Relaxed structures: In2Ga2PAs3

In In2Ga2PAs3, one As atom in 12 (site 1 of 3) was replaced by Si, Se or Sn. All runs used one cell of 32 atoms, in which the atoms and the lattice relaxed.

In2Ga2PAs3 (R3m), relaxed in PBE (VASP):
{"group": "R3m", "cell": {"a": 4.183, "c": 41.014}, "sites": [["As", "3a", 0, 0, 0.0027], ["As", "3a", 0, 0, 0.2464], ["As", "3a", 0, 0, 0.749], ["Ga", "3a", 0, 0, 0.0632], ["Ga", "3a", 0, 0, 0.5605], ["In", "3a", 0, 0, 0.3115], ["In", "3a", 0, 0, 0.8143], ["P", "3a", 0, 0, 0.5024]]}

In2Ga2PAs3 (R3m), relaxed in TPSS (VASP):
{"group": "R3m", "cell": {"a": 4.163, "c": 40.852}, "sites": [["As", "3a", 0, 0, 0.0028], ["As", "3a", 0, 0, 0.2464], ["As", "3a", 0, 0, 0.7489], ["Ga", "3a", 0, 0, 0.0632], ["Ga", "3a", 0, 0, 0.5606], ["In", "3a", 0, 0, 0.3115], ["In", "3a", 0, 0, 0.8141], ["P", "3a", 0, 0, 0.5025]]}

Si substituting for As (site 1 of 3) in In2Ga2PAs3 (R3m), 1 in 12, spin-polarized, relaxed in PBE (VASP):
{"group": "R3m", "cell": {"a": 8.33, "c": 41.212}, "sites": [["As", "3a", 0, 0, 0.2508], ["As", "3a", 0, 0, 0.7532], ["As", "9b", 0.0029, 0.5014, 0.9971], ["As", "9b", 0.167, 0.3341, 0.087], ["As", "9b", 0.1671, 0.3342, 0.584], ["Ga", "3a", 0, 0, 0.4398], ["Ga", "3a", 0, 0, 0.9379], ["Ga", "9b", 0.0002, 0.5001, 0.4397], ["Ga", "9b", 0.1671, 0.3343, 0.27], ["In", "3a", 0, 0, 0.1858], ["In", "3a", 0, 0, 0.6883], ["In", "9b", 0.0005, 0.5002, 0.1858], ["In", "9b", 0.0089, 0.5045, 0.6891], ["P", "3a", 0, 0, 0.4975], ["P", "9b", 0.0003, 0.5001, 0.4975], ["Si", "3a", 0, 0, 0.9961]]}

Se substituting for As (site 1 of 3) in In2Ga2PAs3 (R3m), 1 in 12, relaxed in PBE (VASP):
{"group": "R3m", "cell": {"a": 8.401, "c": 41.109}, "sites": [["As", "3a", 0, 0, 0.2456], ["As", "3a", 0, 0, 0.7492], ["As", "9b", 0.0039, 0.502, 0.0032], ["As", "9b", 0.1673, 0.3347, 0.579], ["As", "9b", 0.1677, 0.3355, 0.0823], ["Ga", "3a", 0, 0, 0.0665], ["Ga", "3a", 0, 0, 0.5607], ["Ga", "9b", 0.1671, 0.3343, 0.8937], ["Ga", "9b", 0.1675, 0.3351, 0.3973], ["In", "3a", 0, 0, 0.3102], ["In", "3a", 0, 0, 0.8145], ["In", "9b", 0, 0.5, 0.8145], ["In", "9b", 0.0123, 0.5062, 0.3103], ["P", "3a", 0, 0, 0.5024], ["P", "9b", 0, 0.5, 0.5023], ["Se", "3a", 0, 0, 0.0029]]}

Sn substituting for As (site 1 of 3) in In2Ga2PAs3 (R3m), 1 in 12, spin-polarized, relaxed in PBE (VASP):
{"group": "R3m", "cell": {"a": 8.369, "c": 41.58}, "sites": [["As", "3a", 0, 0, 0.2467], ["As", "3a", 0, 0, 0.7496], ["As", "9b", 0.003, 0.5015, 0.2451], ["As", "9b", 0.1671, 0.3342, 0.3364], ["As", "9b", 0.1679, 0.3358, 0.0837], ["Ga", "3a", 0, 0, 0.0668], ["Ga", "3a", 0, 0, 0.5589], ["Ga", "9b", 0.1669, 0.3338, 0.397], ["Ga", "9b", 0.1673, 0.3345, 0.8934], ["In", "3a", 0, 0, 0.3116], ["In", "3a", 0, 0, 0.8145], ["In", "9b", 0.0091, 0.5046, 0.309], ["In", "9b", 0.1674, 0.3348, 0.1479], ["P", "3a", 0, 0, 0.5022], ["P", "9b", 0.1669, 0.3339, 0.8358], ["Sn", "3a", 0, 0, 0.0046]]}

Sn substituting for As (site 1 of 3) in In2Ga2PAs3 (R3m), 1 in 12, spin-polarized, relaxed in TPSS (VASP):
{"group": "R3m", "cell": {"a": 8.324, "c": 41.413}, "sites": [["As", "3a", 0, 0, 0.2505], ["As", "3a", 0, 0, 0.7532], ["As", "9b", 0.0012, 0.5006, 0.9968], ["As", "9b", 0.0026, 0.5013, 0.2498], ["As", "9b", 0.1683, 0.3365, 0.0882], ["Ga", "3a", 0, 0, 0.4411], ["Ga", "3a", 0, 0, 0.9333], ["Ga", "9b", 0.0006, 0.5003, 0.9364], ["Ga", "9b", 0.0013, 0.5006, 0.4398], ["In", "3a", 0, 0, 0.1856], ["In", "3a", 0, 0, 0.6883], ["In", "9b", 0.0014, 0.5007, 0.1856], ["In", "9b", 0.171, 0.342, 0.0244], ["P", "3a", 0, 0, 0.4977], ["P", "9b", 0.0006, 0.5003, 0.4973], ["Sn", "3a", 0, 0, 0.9953]]}
